Relaxed structures: WFe4Zn

One point defect at a time was put into WFe4Zn: Fe vacancy; Zn vacancy; Fe-on-Zn antisite. The perfect cell has 24 atoms. Its lattice was held, and the atoms relaxed.

WFe4Zn (F-43m), spin-polarized, relaxed in r2SCAN+rVV10:
{"group": "F-43m", "cell": {"a": 6.659}, "sites": [["Fe", "16e", 0.1247, 0.1247, 0.6247], ["W", "4a", 0, 0, 0], ["Zn", "4c", 0.25, 0.25, 0.25]]}

A neutral Fe vacancy in WFe4Zn (F-43m), 24-atom cell, spin-polarized, relaxed in r2SCAN:
{"group": "R3m", "cell": {"a": 9.462, "c": 11.588}, "sites": [["Fe", "9b", 0.0028, 0.5014, 0.3763], ["Fe", "9b", 0.084, 0.168, 0.5228], ["Fe", "9b", 0.1641, 0.0821, 0.2228], ["Fe", "18c", 0.0005, 0.2501, 0.8767], ["W", "3a", 0, 0, 0.0028], ["W", "9b", 0.1714, 0.3427, 0.3311], ["Zn", "3a", 0, 0, 0.7487], ["Zn", "9b", 0.0082, 0.5041, 0.7513]]}

A neutral Fe vacancy in WFe4Zn (F-43m), 24-atom cell, spin-polarized, relaxed in PBEsol:
{"group": "R3m", "cell": {"a": 9.277, "c": 11.362}, "sites": [["Fe", "9b", 0.0821, 0.1641, 0.5353], ["Fe", "9b", 0.1634, 0.0817, 0.2169], ["Fe", "9b", 0.167, 0.3341, 0.709], ["Fe", "18c", 0.0005, 0.2508, 0.8753], ["W", "3a", 0, 0, 0.0009], ["W", "9b", 0.1684, 0.3368, 0.3299], ["Zn", "3a", 0, 0, 0.7505], ["Zn", "9b", 0.1676, 0.3353, 0.0828]]}

A neutral Fe vacancy in WFe4Zn (F-43m), 24-atom cell, spin-polarized, relaxed in r2SCAN+rVV10:
{"group": "R3m", "cell": {"a": 9.418, "c": 11.534}, "sites": [["Fe", "9b", 0.0026, 0.5013, 0.3763], ["Fe", "9b", 0.0839, 0.1678, 0.5224], ["Fe", "9b", 0.1641, 0.082, 0.2234], ["Fe", "18c", 0.0004, 0.25, 0.8767], ["W", "3a", 0, 0, 0.0029], ["W", "9b", 0.1714, 0.3428, 0.331], ["Zn", "3a", 0, 0, 0.7488], ["Zn", "9b", 0.0083, 0.5041, 0.7514]]}

A neutral Zn vacancy in WFe4Zn (F-43m), 24-atom cell, spin-polarized, relaxed in r2SCAN:
{"group": "P-43m", "cell": {"a": 6.691}, "sites": [["Fe", "4e", 0.374, 0.374, 0.374], ["Fe", "12i", 0.1247, 0.1247, 0.3728], ["W", "4e", 0.247, 0.247, 0.753], ["Zn", "3c", 0, 0.5, 0.5]]}

A neutral Zn vacancy in WFe4Zn (F-43m), 24-atom cell, spin-polarized, relaxed in PBEsol:
{"group": "P-43m", "cell": {"a": 6.56}, "sites": [["Fe", "4e", 0.3744, 0.3744, 0.3744], ["Fe", "12i", 0.1243, 0.1243, 0.3728], ["W", "4e", 0.2444, 0.2444, 0.7556], ["Zn", "3c", 0, 0.5, 0.5]]}

A neutral Zn vacancy in WFe4Zn (F-43m), 24-atom cell, spin-polarized, relaxed in r2SCAN+rVV10:
{"group": "P-43m", "cell": {"a": 6.659}, "sites": [["Fe", "4e", 0.3741, 0.3741, 0.3741], ["Fe", "12i", 0.1246, 0.1246, 0.3728], ["W", "4e", 0.2468, 0.2468, 0.7532], ["Zn", "3c", 0, 0.5, 0.5]]}

A neutral Fe-on-Zn antisite in WFe4Zn (F-43m), 24-atom cell, spin-polarized, relaxed in r2SCAN:
{"group": "P-43m", "cell": {"a": 6.691}, "sites": [["Fe", "1a", 0, 0, 0], ["Fe", "4e", 0.3751, 0.3751, 0.3751], ["Fe", "12i", 0.1247, 0.1247, 0.3742], ["W", "4e", 0.2518, 0.2518, 0.7482], ["Zn", "3c", 0, 0.5, 0.5]]}

A neutral Fe-on-Zn antisite in WFe4Zn (F-43m), 24-atom cell, spin-polarized, relaxed in PBEsol:
{"group": "P-43m", "cell": {"a": 6.56}, "sites": [["Fe", "1a", 0, 0, 0], ["Fe", "4e", 0.3744, 0.3744, 0.3744], ["Fe", "12i", 0.1256, 0.1256, 0.3744], ["W", "4e", 0.2469, 0.2469, 0.7531], ["Zn", "3c", 0, 0.5, 0.5]]}

A neutral Fe-on-Zn antisite in WFe4Zn (F-43m), 24-atom cell, spin-polarized, relaxed in r2SCAN+rVV10:
{"group": "P-43m", "cell": {"a": 6.659}, "sites": [["Fe", "1a", 0, 0, 0], ["Fe", "4e", 0.3751, 0.3751, 0.3751], ["Fe", "12i", 0.1249, 0.1249, 0.3745], ["W", "4e", 0.2515, 0.2515, 0.7485], ["Zn", "3c", 0, 0.5, 0.5]]}
